Relaxed structures: HfZr3O8

One point defect at a time was put into HfZr3O8: Hf-on-Zr antisite (site 1 of 2); Hf-on-Zr antisite (site 2 of 2). The perfect cell has 24 atoms. Its lattice was held, and the atoms relaxed.

A neutral Hf-on-Zr antisite (site 1 of 2) in HfZr3O8 (I-42m), 24-atom cell, relaxed in PBEsol (VASP):
{"group": "Amm2", "cell": {"a": 7.157, "b": 7.157, "c": 10.333}, "sites": [["Hf", "2a", 0, 0, 0.5007], ["Hf", "2a", 0, 0, 0], ["Hf", "2b", 0.5, 0, 0.9993], ["O", "4c", 0.2481, 0, 0.3995], ["O", "4c", 0.2483, 0, 0.1483], ["O", "4c", 0.2488, 0, 0.6485], ["O", "4c", 0.2502, 0, 0.9006], ["O", "4d", 0, 0.2484, 0.8519], ["O", "4d", 0, 0.2497, 0.5996], ["O", "4e", 0.5, 0.2481, 0.1004], ["O", "4e", 0.5, 0.2489, 0.8513], ["Zr", "2b", 0.5, 0, 0.5001], ["Zr", "8f", 0.2495, 0.2498, 0.25]]}
